Relaxed structures: CaY2Cu2Al7

One point defect at a time was put into CaY2Cu2Al7: Al vacancy (7-fold site); Y vacancy; C interstitial. The perfect cell has 36 atoms. Its lattice was held, and the atoms relaxed.

CaY2Cu2Al7 (C2/m), relaxed in r2SCAN:
{"group": "C2/m", "cell": {"a": 9.55, "b": 5.514, "c": 9.035, "beta": 110.63}, "sites": [["Al", "2d", 0, 0.5, 0.5], ["Al", "4i", 0.0814, 0.5, 0.2351], ["Al", "8j", 0.1732, 0.2454, 0.7649], ["Ca", "2a", 0, 0, 0], ["Cu", "4i", 0.165, 0.5, 0.9943], ["Y", "4i", 0.1425, 0, 0.4278]]}

CaY2Cu2Al7 (C2/m), relaxed in PBEsol:
{"group": "C2/m", "cell": {"a": 9.504, "b": 5.487, "c": 8.988, "beta": 110.64}, "sites": [["Al", "2d", 0, 0.5, 0.5], ["Al", "4i", 0.0816, 0.5, 0.2353], ["Al", "8j", 0.1731, 0.2452, 0.7646], ["Ca", "2a", 0, 0, 0], ["Cu", "4i", 0.165, 0.5, 0.9942], ["Y", "4i", 0.1427, 0, 0.4281]]}

A neutral Al vacancy (7-fold site) in CaY2Cu2Al7 (C2/m), 36-atom cell, relaxed in r2SCAN:
35
Lattice="0 3.1834 -8.456 8.2708 -4.7751 0 -8.2708 -4.7751 0" pbc="T T T"
Cu -5.534 -3.168 -8.421
Cu -0.019 -3.176 -8.405
Cu 5.506 -3.183 -8.407
Ca -2.754 -1.592 -8.447
Al -4.114 -3.99 -6.501
Al -1.41 -3.986 -6.456
Al 1.399 -3.993 -6.47
Al 4.1 -3.989 -6.469
Al -5.525 -1.56 -6.465
Al -0.01 -1.56 -6.467
Al 5.504 -1.56 -6.466
Al 1.345 0.794 -6.472
Al -1.369 0.793 -6.448
Y 2.733 -1.582 -4.882
Y -0.011 -6.368 -4.838
Y -2.763 -1.579 -4.834
Al -5.502 -3.19 -4.229
Al 0.008 -3.185 -4.219
Al 5.49 -3.17 -4.192
Y -2.745 -4.768 -3.642
Y 2.758 -4.792 -3.639
Y 0.026 -0.013 -3.622
Al -1.361 -7.176 -1.991
Al 1.347 -7.18 -1.987
Al -5.499 -4.835 -1.98
Al 0.009 -4.809 -1.971
Al 5.533 -4.783 -1.986
Al -4.1 -2.376 -1.979
Al 1.438 -2.374 -1.971
Al -1.379 -2.35 -1.991
Ca -0.005 -9.543 -0.002
Ca 2.757 -4.781 -0.002
Cu -5.497 -3.199 -0.048
Cu 0 -3.18 -0.038
Cu 5.538 -3.194 -0.048

A neutral Al vacancy (7-fold site) in CaY2Cu2Al7 (C2/m), 36-atom cell, relaxed in PBEsol:
35
Lattice="0 3.168 -8.4107 8.2306 -4.7519 0 -8.2306 -4.7519 0" pbc="T T T"
Cu -5.478 -3.168 -8.379
Cu -0.022 -3.16 -8.362
Cu 5.479 -3.169 -8.361
Ca -2.735 -1.577 -8.402
Al -4.094 -3.971 -6.45
Al -1.406 -3.967 -6.424
Al 1.392 -3.976 -6.439
Al 4.08 -3.972 -6.431
Al -5.498 -1.555 -6.431
Al 5.477 -1.55 -6.433
Al -0.009 -1.55 -6.432
Al -1.359 0.791 -6.408
Al 1.34 0.79 -6.439
Y 2.718 -1.575 -4.854
Y -0.011 -6.338 -4.811
Y -2.748 -1.569 -4.804
Al -5.479 -3.178 -4.203
Al 0.009 -3.168 -4.197
Al 5.448 -3.145 -4.162
Y 2.742 -4.772 -3.623
Y -2.73 -4.74 -3.627
Y 0.026 -0.013 -3.599
Al 1.336 -7.15 -1.975
Al -1.366 -7.132 -1.98
Al -5.45 -4.828 -1.975
Al 0.01 -4.787 -1.964
Al 5.492 -4.753 -1.972
Al -4.079 -2.364 -1.971
Al 1.456 -2.375 -1.964
Al -1.37 -2.331 -1.981
Cu -5.469 -3.192 -0.051
Cu 5.472 -3.154 -0.053
Ca -0.007 -9.497 -0.004
Ca 2.74 -4.765 -0.002
Cu 0.004 -3.16 -0.041

A neutral Y vacancy in CaY2Cu2Al7 (C2/m), 36-atom cell, relaxed in r2SCAN:
35
Lattice="0 3.1834 -8.456 8.2708 -4.7751 0 -8.2708 -4.7751 0" pbc="T T T"
Cu 0.048 -3.159 -8.415
Cu 5.466 -3.159 -8.415
Ca 2.757 -1.57 -8.358
Cu 2.757 1.538 -8.385
Al -4.097 -3.964 -6.472
Al -1.407 -4.001 -6.484
Al 1.381 -4 -6.457
Al 4.133 -4 -6.457
Al -0.034 -1.578 -6.464
Al 5.548 -1.578 -6.464
Al -5.514 -1.544 -6.499
Al -1.35 0.774 -6.484
Al 1.34 0.811 -6.472
Y 0.007 -6.369 -4.827
Y -2.764 -1.593 -4.827
Al -0.052 -3.213 -4.227
Al 5.565 -3.213 -4.227
Al -5.514 -3.127 -4.233
Y -2.912 -4.866 -3.675
Y 2.757 -4.607 -3.652
Y 0.155 -0.09 -3.675
Al -1.342 -7.167 -1.987
Al 1.359 -7.135 -2.01
Al -0.024 -4.81 -2.011
Al 5.538 -4.81 -2.011
Al -4.116 -2.36 -2.01
Al -1.415 -2.391 -1.987
Al -5.514 -4.776 -1.91
Al 1.384 -2.383 -1.945
Al 4.13 -2.383 -1.945
Cu 2.757 -7.844 -0.032
Ca -2.77 -4.782 -0.024
Cu -0.011 -3.237 -0.038
Cu 5.525 -3.237 -0.038
Ca 0.013 -0.007 -0.024

A neutral Y vacancy in CaY2Cu2Al7 (C2/m), 36-atom cell, relaxed in PBEsol:
35
Lattice="0 3.168 -8.4107 8.2306 -4.7519 0 -8.2306 -4.7519 0" pbc="T T T"
Cu 0.051 -3.142 -8.369
Cu 5.436 -3.142 -8.369
Ca 2.744 -1.562 -8.318
Cu 2.744 1.527 -8.341
Al -5.487 -1.536 -6.466
Al -1.399 -3.981 -6.449
Al 1.377 -3.981 -6.416
Al 4.111 -3.981 -6.416
Al -4.074 -3.947 -6.434
Al -0.035 -1.568 -6.424
Al 5.522 -1.568 -6.424
Al -1.344 0.771 -6.449
Al 1.33 0.805 -6.434
Y 0.008 -6.338 -4.798
Y -2.751 -1.586 -4.798
Al -0.055 -3.198 -4.203
Al 5.542 -3.198 -4.203
Al -5.487 -3.111 -4.211
Y -2.9 -4.842 -3.658
Y 0.156 -0.09 -3.658
Y 2.744 -4.584 -3.635
Al -1.333 -7.133 -1.975
Al 1.351 -7.098 -2.003
Al -0.027 -4.789 -2.004
Al 5.514 -4.789 -2.004
Al -1.411 -2.381 -1.975
Al -4.095 -2.346 -2.003
Al -5.487 -4.752 -1.897
Al 1.378 -2.37 -1.938
Al 4.109 -2.37 -1.938
Cu 2.744 -7.798 -0.031
Ca -2.757 -4.759 -0.026
Cu -0.01 -3.225 -0.038
Cu 5.497 -3.225 -0.038
Ca 0.013 -0.007 -0.026

A neutral C interstitial in CaY2Cu2Al7 (C2/m), 36-atom cell, relaxed in r2SCAN:
37
Lattice="0 3.1834 -8.456 8.2708 -4.7751 0 -8.2708 -4.7751 0" pbc="T T T"
Cu -0.05 -3.159 -8.435
Cu 2.675 1.616 -8.435
Al 5.448 -1.669 -6.92
Al 4.033 -4.062 -6.522
Al -4.174 -3.972 -6.488
Al -1.472 -3.972 -6.488
Al 1.321 -4.019 -6.499
Al -5.606 -1.573 -6.488
Al -0.04 -1.573 -6.488
Al -1.408 0.713 -6.522
Al 1.304 0.756 -6.499
C 5.448 -1.41 -5.028
Y -0.275 -6.359 -4.883
Y -2.823 -1.594 -4.875
Y 2.9 -1.584 -4.883
Al -5.597 -3.178 -4.255
Al -0.049 -3.178 -4.255
Al 5.448 -3.238 -4.232
Y 2.676 -4.772 -3.665
Y -0.052 0.003 -3.665
Y -2.823 -4.666 -3.432
Al -1.399 -7.159 -1.971
Al 1.283 -7.145 -2.024
Al -5.617 -4.802 -2.03
Al -0.029 -4.802 -2.03
Al 1.342 -2.37 -2.024
Al 4.024 -2.384 -1.971
Al -4.222 -2.308 -2.029
Al -1.424 -2.308 -2.029
Al 5.448 -4.781 -1.939
Cu -2.823 -7.826 -0.058
Ca 2.657 -4.786 -0.059
Cu -5.577 -3.217 -0.088
Cu -0.069 -3.217 -0.088
Ca -0.033 -0.01 -0.059
Ca -2.823 -4.809 -0.002
Cu -2.823 -1.85 -0.04

A neutral C interstitial in CaY2Cu2Al7 (C2/m), 36-atom cell, relaxed in PBEsol:
37
Lattice="0 3.168 -8.4107 8.2306 -4.7519 0 -8.2306 -4.7519 0" pbc="T T T"
Cu -0.075 -3.145 -8.384
Ca -2.809 -1.629 -8.398
Cu 2.688 1.607 -8.384
Al 5.421 -1.676 -6.931
Al 1.314 -4.002 -6.468
Al 4.012 -4.039 -6.474
Al -1.4 0.713 -6.474
Al 1.299 0.75 -6.468
Al -4.145 -3.98 -6.425
Al -1.474 -3.98 -6.425
Al -5.58 -1.566 -6.444
Al -0.038 -1.566 -6.444
C 5.421 -1.349 -5.039
Y -0.27 -6.327 -4.858
Y 2.883 -1.575 -4.858
Y -2.809 -1.584 -4.844
Al -5.575 -3.162 -4.229
Al -0.044 -3.162 -4.229
Al 5.421 -3.197 -4.219
Y 2.667 -4.745 -3.648
Y -0.055 0.007 -3.648
Y -2.809 -4.64 -3.4
Al -1.389 -7.123 -1.977
Al 1.277 -7.111 -2.004
Al -5.593 -4.782 -2.022
Al -0.026 -4.782 -2.022
Al 1.335 -2.359 -2.004
Al 4.001 -2.372 -1.977
Al -4.204 -2.288 -2.029
Al -1.414 -2.288 -2.029
Al 5.421 -4.755 -1.916
Cu -2.809 -7.759 -0.063
Ca 2.635 -4.763 -0.061
Cu -5.529 -3.207 -0.087
Cu -0.09 -3.207 -0.087
Ca -0.023 -0.011 -0.061
Cu -2.809 -1.887 -0.046
